Relaxed structures: Ti5Sn3

In Ti5Sn3, one Sn atom in 12 was replaced by As or Cd. All runs used one cell of 32 atoms, in which the atoms and the lattice relaxed.

As substituting for Sn in Ti5Sn3 (P63/mcm), 1 in 12, relaxed in r2SCAN:
{"group": "Amm2", "cell": {"a": 10.819, "b": 13.777, "c": 8.04}, "sites": [["As", "2a", 0, 0, 0.6115], ["Sn", "2b", 0.5, 0, 0.6125], ["Sn", "4c", 0.2551, 0, 0.3877], ["Sn", "4d", 0, 0.1947, 0.1911], ["Sn", "4e", 0.5, 0.1963, 0.199], ["Sn", "8f", 0.2476, 0.1973, 0.8051], ["Ti", "2a", 0, 0, 0.2668], ["Ti", "2b", 0.5, 0, 0.2445], ["Ti", "4c", 0.2362, 0, 0.7453], ["Ti", "4d", 0, 0.116, 0.8689], ["Ti", "4e", 0.5, 0.1211, 0.8827], ["Ti", "8f", 0.122, 0.1598, 0.5028], ["Ti", "8f", 0.2509, 0.1197, 0.1186], ["Ti", "8f", 0.3741, 0.1675, 0.5025]]}

As substituting for Sn in Ti5Sn3 (P63/mcm), 1 in 12, relaxed in PBEsol:
{"group": "Amm2", "cell": {"a": 10.719, "b": 13.665, "c": 7.983}, "sites": [["As", "2b", 0.5, 0, 0.6104], ["Sn", "2a", 0, 0, 0.6129], ["Sn", "4c", 0.2451, 0, 0.3881], ["Sn", "4d", 0, 0.1965, 0.1994], ["Sn", "4e", 0.5, 0.1946, 0.1908], ["Sn", "8f", 0.2524, 0.1975, 0.8049], ["Ti", "2a", 0, 0, 0.2453], ["Ti", "2b", 0.5, 0, 0.2669], ["Ti", "4c", 0.2647, 0, 0.7451], ["Ti", "4d", 0, 0.1208, 0.8835], ["Ti", "4e", 0.5, 0.1151, 0.8685], ["Ti", "8f", 0.1259, 0.1675, 0.5025], ["Ti", "8f", 0.2488, 0.1192, 0.1182], ["Ti", "8f", 0.3781, 0.1598, 0.5027]]}

Cd substituting for Sn in Ti5Sn3 (P63/mcm), 1 in 12, relaxed in r2SCAN:
{"group": "Amm2", "cell": {"a": 10.843, "b": 13.919, "c": 8.032}, "sites": [["Cd", "2b", 0.5, 0, 0.6043], ["Sn", "2a", 0, 0, 0.6089], ["Sn", "4c", 0.253, 0, 0.3939], ["Sn", "4d", 0, 0.1958, 0.196], ["Sn", "4e", 0.5, 0.1957, 0.1954], ["Sn", "8f", 0.2502, 0.1957, 0.8043], ["Ti", "2a", 0, 0, 0.2436], ["Ti", "2b", 0.5, 0, 0.2348], ["Ti", "4c", 0.2504, 0, 0.7607], ["Ti", "4d", 0, 0.1216, 0.8789], ["Ti", "4e", 0.5, 0.1188, 0.8785], ["Ti", "8f", 0.1249, 0.1665, 0.4999], ["Ti", "8f", 0.2487, 0.1202, 0.1212], ["Ti", "8f", 0.375, 0.1668, 0.5]]}

Cd substituting for Sn in Ti5Sn3 (P63/mcm), 1 in 12, relaxed in PBEsol:
{"group": "Amm2", "cell": {"a": 10.74, "b": 13.823, "c": 7.966}, "sites": [["Cd", "2b", 0.5, 0, 0.6039], ["Sn", "2a", 0, 0, 0.6085], ["Sn", "4c", 0.2532, 0, 0.3942], ["Sn", "4d", 0, 0.1959, 0.196], ["Sn", "4e", 0.5, 0.1957, 0.1954], ["Sn", "8f", 0.2502, 0.1958, 0.8045], ["Ti", "2a", 0, 0, 0.243], ["Ti", "2b", 0.5, 0, 0.2334], ["Ti", "4c", 0.2505, 0, 0.7607], ["Ti", "4d", 0, 0.1216, 0.8787], ["Ti", "4e", 0.5, 0.1192, 0.878], ["Ti", "8f", 0.125, 0.1665, 0.5], ["Ti", "8f", 0.2488, 0.1202, 0.1215], ["Ti", "8f", 0.3752, 0.1667, 0.5003]]}
